Relaxed structures: TaNbSi

The outermost plane of Si on both faces of a (11-20) film of TaNbSi was replaced by C or Ge. The film has 15 atoms in its cell. They relaxed, at the in-plane lattice that an earlier step gave it.

A (11-20) film of TaNbSi, about 8 Å thick, relaxed in PBE (GPAW):
15
Lattice="5.4577 0 0 0 5.8108 0 0 0 19.7143" pbc="T T F"
Si 5.382 2.809 6.149
Nb 1.689 4.618 6.655
Ta 3.649 1.026 7.033
Ta 3.831 3.839 8.043
Nb 1.502 2.052 8.208
Si 0.128 5.746 8.158
Ta 3.962 1.055 9.857
Si 0.006 3.182 9.857
Nb 1.874 4.978 9.857
Nb 1.502 2.052 11.507
Si 0.128 5.746 11.556
Ta 3.831 3.839 11.671
Ta 3.649 1.026 12.681
Nb 1.689 4.618 13.06
Si 5.382 2.809 13.565

A (11-20) film of TaNbSi, about 8 Å thick, with C for the outermost Si, relaxed in PBE (GPAW):
15
Lattice="5.4577 0 0 0 5.8108 0 0 0 20.4156" pbc="T T F"
C 5.436 2.629 6.947
Ta 3.973 1.092 7.326
Nb 1.234 4.385 7.418
Ta 3.944 3.78 7.911
Nb 1.332 1.95 8.486
Si 5.274 5.747 9.044
Ta 3.837 1.863 10.208
Si 0.196 3.622 10.208
Nb 2.702 4.742 10.208
Si 5.274 5.747 11.372
Nb 1.332 1.95 11.93
Ta 3.944 3.78 12.504
Nb 1.234 4.385 12.998
Ta 3.973 1.092 13.09
C 5.436 2.629 13.469

A (11-20) film of TaNbSi, about 8 Å thick, with Ge for the outermost Si, relaxed in PBE (GPAW):
15
Lattice="5.4577 0 0 0 5.8108 0 0 0 20.4156" pbc="T T F"
Ge 5.372 2.789 6.395
Nb 1.704 4.628 6.994
Ta 3.625 0.999 7.388
Ta 3.816 3.841 8.402
Si 0.136 5.748 8.49
Nb 1.513 2.064 8.577
Ta 3.988 1.052 10.208
Si 0.006 3.199 10.208
Nb 1.877 5.001 10.208
Nb 1.513 2.064 11.839
Si 0.136 5.748 11.925
Ta 3.816 3.841 12.014
Ta 3.625 0.999 13.027
Nb 1.704 4.628 13.422
Ge 5.372 2.789 14.021
